Relaxed structures: Pb6SeTe5

In Pb6SeTe5, every Pb atom was replaced by Cd, Sn or Hg. Each began in the structure of Pb6SeTe5, and the atoms and the lattice relaxed within its symmetry.

Pb6SeTe5 (P2/m), relaxed in r2SCAN (VASP):
{"group": "P2/m", "cell": {"a": 7.93, "b": 4.58, "c": 11.218, "beta": 90.0}, "sites": [["Pb", "1c", 0, 0, 0.5], ["Pb", "1h", 0.5, 0.5, 0.5], ["Pb", "2m", 0.324, 0, 0.1616], ["Pb", "2n", 0.1581, 0.5, 0.8427], ["Se", "1a", 0, 0, 0], ["Te", "1e", 0.5, 0.5, 0], ["Te", "2m", 0.3333, 0, 0.6733], ["Te", "2n", 0.1667, 0.5, 0.3333]]}

Cd6SeTe5 (P2/m), unstable to distortion according to a learned potential, relaxed in PBEsol (VASP):
{"group": "P2/m", "cell": {"a": 7.286, "b": 4.177, "c": 10.371, "beta": 90.06}, "sites": [["Cd", "1c", 0, 0, 0.5], ["Cd", "1h", 0.5, 0.5, 0.5], ["Cd", "2m", 0.3214, 0, 0.8382], ["Cd", "2n", 0.1559, 0.5, 0.155], ["Se", "1a", 0, 0, 0], ["Te", "1e", 0.5, 0.5, 0], ["Te", "2m", 0.3303, 0, 0.3335], ["Te", "2n", 0.163, 0.5, 0.6725]]}

Sn6SeTe5 (P2/m), relaxed in PBEsol (VASP):
{"group": "P2/m", "cell": {"a": 7.633, "b": 4.413, "c": 10.794, "beta": 90.03}, "sites": [["Se", "1a", 0, 0, 0], ["Sn", "1c", 0, 0, 0.5], ["Sn", "1h", 0.5, 0.5, 0.5], ["Sn", "2m", 0.3237, 0, 0.1614], ["Sn", "2n", 0.1575, 0.5, 0.8435], ["Te", "1e", 0.5, 0.5, 0], ["Te", "2m", 0.3335, 0, 0.6743], ["Te", "2n", 0.1669, 0.5, 0.3336]]}

Hg6SeTe5 (P2/m), unstable to distortion according to a learned potential, relaxed in r2SCAN (VASP):
{"group": "P2/m", "cell": {"a": 7.952, "b": 4.213, "c": 10.504, "beta": 91.98}, "sites": [["Hg", "1c", 0, 0, 0.5], ["Hg", "1h", 0.5, 0.5, 0.5], ["Hg", "2m", 0.3331, 0, 0.1558], ["Hg", "2n", 0.1504, 0.5, 0.8503], ["Se", "1a", 0, 0, 0], ["Te", "1e", 0.5, 0.5, 0], ["Te", "2m", 0.2578, 0, 0.6758], ["Te", "2n", 0.234, 0.5, 0.33]]}

Hg6SeTe5 (P2/m), unstable to distortion according to a learned potential, relaxed in PBEsol (VASP):
{"group": "P2/m", "cell": {"a": 7.46, "b": 4.187, "c": 10.302, "beta": 90.3}, "sites": [["Hg", "1c", 0, 0, 0.5], ["Hg", "1h", 0.5, 0.5, 0.5], ["Hg", "2m", 0.3281, 0, 0.1593], ["Hg", "2n", 0.1522, 0.5, 0.8439], ["Se", "1a", 0, 0, 0], ["Te", "1e", 0.5, 0.5, 0], ["Te", "2m", 0.297, 0, 0.6675], ["Te", "2n", 0.197, 0.5, 0.3294]]}

Sn6SeTe5 (P2/m), held on the lattice of Pb6SeTe5, relaxed in r2SCAN (VASP):
{"group": "P2/m", "cell": {"a": 7.93, "b": 4.58, "c": 11.219, "beta": 90.0}, "sites": [["Se", "1a", 0, 0, 0], ["Sn", "1c", 0, 0, 0.5], ["Sn", "1h", 0.5, 0.5, 0.5], ["Sn", "2m", 0.3248, 0, 0.838], ["Sn", "2n", 0.1586, 0.5, 0.1572], ["Te", "1e", 0.5, 0.5, 0], ["Te", "2m", 0.3333, 0, 0.3267], ["Te", "2n", 0.1667, 0.5, 0.6667]]}

Sn6SeTe5 (P2/m), held on the lattice of Pb6SeTe5, relaxed in PBEsol (VASP):
{"group": "P2/m", "cell": {"a": 7.82, "b": 4.516, "c": 11.063, "beta": 90.01}, "sites": [["Se", "1a", 0, 0, 0], ["Sn", "1c", 0, 0, 0.5], ["Sn", "1h", 0.5, 0.5, 0.5], ["Sn", "2m", 0.3242, 0, 0.1617], ["Sn", "2n", 0.1581, 0.5, 0.8433], ["Te", "1e", 0.5, 0.5, 0], ["Te", "2m", 0.3334, 0, 0.6738], ["Te", "2n", 0.1668, 0.5, 0.3334]]}
